Relaxed structures: KAlF4

In KAlF4, a fraction x of the K atoms was replaced by Rb. Every composition used one cell of 12 atoms with 2 of these sites, and the atoms and the lattice relaxed.

RbAlF4 (P4/mbm), relaxed in PBEsol (GPAW):
{"group": "P4/mbm", "cell": {"a": 5.14, "c": 6.298}, "sites": [["Al", "2a", 0, 0, 0], ["F", "4e", 0, 0, 0.2827], ["F", "4g", 0.2032, 0.2968, 0], ["Rb", "2c", 0, 0.5, 0.5]]}
